Relaxed structures: Cu6GaSn

In Cu6GaSn, one Ga atom in 6 was replaced by Zn or Hg. All runs used one cell of 48 atoms, in which the atoms and the lattice relaxed.

Cu6GaSn (P-6m2), relaxed in r2SCAN:
{"group": "P-6m2", "cell": {"a": 5.34, "c": 4.246}, "sites": [["Cu", "3j", 0.0027, 0.5013, 0], ["Cu", "3k", 0.1759, 0.3519, 0.5], ["Ga", "1f", "2/3", "1/3", 0.5], ["Sn", "1a", 0, 0, 0]]}

Cu6GaSn (P-6m2), relaxed in PBEsol:
{"group": "P-6m2", "cell": {"a": 5.318, "c": 4.227}, "sites": [["Cu", "3j", 0.0028, 0.5014, 0], ["Cu", "3k", 0.1758, 0.3515, 0.5], ["Ga", "1f", "2/3", "1/3", 0.5], ["Sn", "1a", 0, 0, 0]]}

Zn substituting for Ga in Cu6GaSn (P-6m2), 1 in 6, relaxed in r2SCAN:
{"group": "R32", "cell": {"a": 9.234, "c": 25.51}, "sites": [["Cu", "9d", 0, 0.489, 0], ["Cu", "9e", 0, 0.4908, 0.5], ["Cu", "18f", 0, 0.1681, 0.0833], ["Cu", "18f", 0.0002, 0.4913, 0.1666], ["Cu", "18f", 0.0003, 0.168, 0.4166], ["Cu", "18f", 0.0004, 0.1679, 0.25], ["Cu", "18f", 0.001, 0.4921, 0.6667], ["Ga", "3b", 0, 0, 0.5], ["Ga", "6c", 0, 0, 0.1664], ["Ga", "6c", 0, 0, 0.3333], ["Sn", "18f", 0.0001, 0.6675, 0.9169], ["Zn", "3a", 0, 0, 0]]}

Zn substituting for Ga in Cu6GaSn (P-6m2), 1 in 6, relaxed in PBEsol:
{"group": "R32", "cell": {"a": 9.194, "c": 25.398}, "sites": [["Cu", "9d", 0, 0.491, 0], ["Cu", "9e", 0, 0.4892, 0.5], ["Cu", "18f", 0, 0.168, 0.5833], ["Cu", "18f", 0.0002, 0.4913, 0.6666], ["Cu", "18f", 0.0002, 0.168, 0.75], ["Cu", "18f", 0.0002, 0.1681, 0.9166], ["Cu", "18f", 0.0011, 0.4924, 0.1667], ["Ga", "3a", 0, 0, 0], ["Ga", "6c", 0, 0, 0.1667], ["Ga", "6c", 0, 0, 0.3336], ["Sn", "18f", 0.0001, 0.6673, 0.4169], ["Zn", "3b", 0, 0, 0.5]]}

Hg substituting for Ga in Cu6GaSn (P-6m2), 1 in 6, relaxed in r2SCAN:
{"group": "R32", "cell": {"a": 9.274, "c": 25.58}, "sites": [["Cu", "9d", 0, 0.4907, 0], ["Cu", "9e", 0, 0.4939, 0.5], ["Cu", "18f", 0.0003, 0.1766, 0.5853], ["Cu", "18f", 0.0013, 0.4922, 0.666], ["Cu", "18f", 0.0022, 0.1675, 0.9169], ["Cu", "18f", 0.0023, 0.1672, 0.7498], ["Cu", "18f", 0.0093, 0.4934, 0.8333], ["Ga", "3a", 0, 0, 0], ["Ga", "6c", 0, 0, 0.1667], ["Ga", "6c", 0, 0, 0.3337], ["Hg", "3b", 0, 0, 0.5], ["Sn", "18f", 0, 0.6694, 0.4169]]}

Hg substituting for Ga in Cu6GaSn (P-6m2), 1 in 6, relaxed in PBEsol:
{"group": "R32", "cell": {"a": 9.23, "c": 25.472}, "sites": [["Cu", "9d", 0, 0.494, 0], ["Cu", "9e", 0, 0.4908, 0.5], ["Cu", "18f", 0.0002, 0.1756, 0.0852], ["Cu", "18f", 0.0012, 0.4923, 0.1661], ["Cu", "18f", 0.002, 0.1677, 0.4169], ["Cu", "18f", 0.0021, 0.1674, 0.2498], ["Cu", "18f", 0.0086, 0.4933, 0.3333], ["Ga", "3b", 0, 0, 0.5], ["Ga", "6c", 0, 0, 0.1663], ["Ga", "6c", 0, 0, 0.3333], ["Hg", "3a", 0, 0, 0], ["Sn", "18f", 0.0001, 0.6692, 0.9169]]}
